Relaxed structures: Na2PtO3

In Na2PtO3, one Pt atom in 4 was replaced by Al or Ga. All runs used one cell of 24 atoms, in which the atoms and the lattice relaxed.

Na2PtO3 (Fddd), relaxed in PBE (VASP):
{"group": "Fddd", "origin": 2, "cell": {"a": 6.466, "b": 9.07, "c": 19.024}, "sites": [["Na", "16g", 0.125, 0.125, 0.3802], ["Na", "16g", 0.125, 0.125, 0.545], ["O", "16e", 0.0829, 0.375, 0.375], ["O", "32h", 0.101, 0.3539, 0.2148], ["Pt", "16g", 0.125, 0.125, 0.0414]]}

Al substituting for Pt in Na2PtO3 (Fddd), 1 in 4, spin-polarized, relaxed in PBE (VASP):
24
Lattice="3.1712 4.4636 0 -3.2808 4.5417 0 3.226 -0.039 9.3673" pbc="T T T"
Na 1.586 2.232 0.131
O -1.342 4.546 0.07
O 1.232 4.459 0.07
Na 3.171 4.464 1.481
Al -0.055 4.503 1.568
O -0.153 2.504 1.713
O 0.043 6.501 1.713
O -1.487 4.329 2.902
O 1.377 4.676 2.902
Pt 1.531 6.734 3.055
Na 1.586 2.232 3.183
Na 3.171 4.464 4.531
Na -0.055 4.503 4.736
O 2.856 6.716 4.671
O 0.206 6.753 4.671
Na 1.586 2.232 6.181
Pt 1.531 6.734 6.255
O 4.639 4.259 6.372
O 1.703 4.668 6.372
O 3.345 2.399 7.696
O 2.997 6.528 7.696
Pt 3.171 4.464 7.846
Na -0.055 4.503 7.92
Na 1.586 2.232 9.306

Ga substituting for Pt in Na2PtO3 (Fddd), 1 in 4, spin-polarized, relaxed in PBE (VASP):
24
Lattice="3.2104 4.5141 0 -3.2599 4.5495 0 3.2351 -0.0177 9.4449" pbc="T T T"
Na 1.605 2.257 0.123
Na 3.21 4.514 1.494
Ga -0.025 4.532 1.586
O -0.154 2.444 1.747
O 0.104 6.62 1.747
O -1.507 4.323 2.987
O 1.457 4.741 2.987
Pt 1.58 6.789 3.114
Na 1.605 2.257 3.217
Na 3.21 4.514 4.59
O 0.248 6.796 4.724
O 2.913 6.782 4.724
Na -0.025 4.532 4.778
Na 1.605 2.257 6.234
Pt 1.58 6.789 6.304
O 4.682 4.306 6.421
O 1.739 4.723 6.421
O 3.371 2.448 7.742
O 3.05 6.58 7.742
Pt 3.21 4.514 7.883
Na -0.025 4.532 7.961
Na 1.605 2.257 9.392
O 1.888 4.547 9.434
O 4.532 4.481 9.434
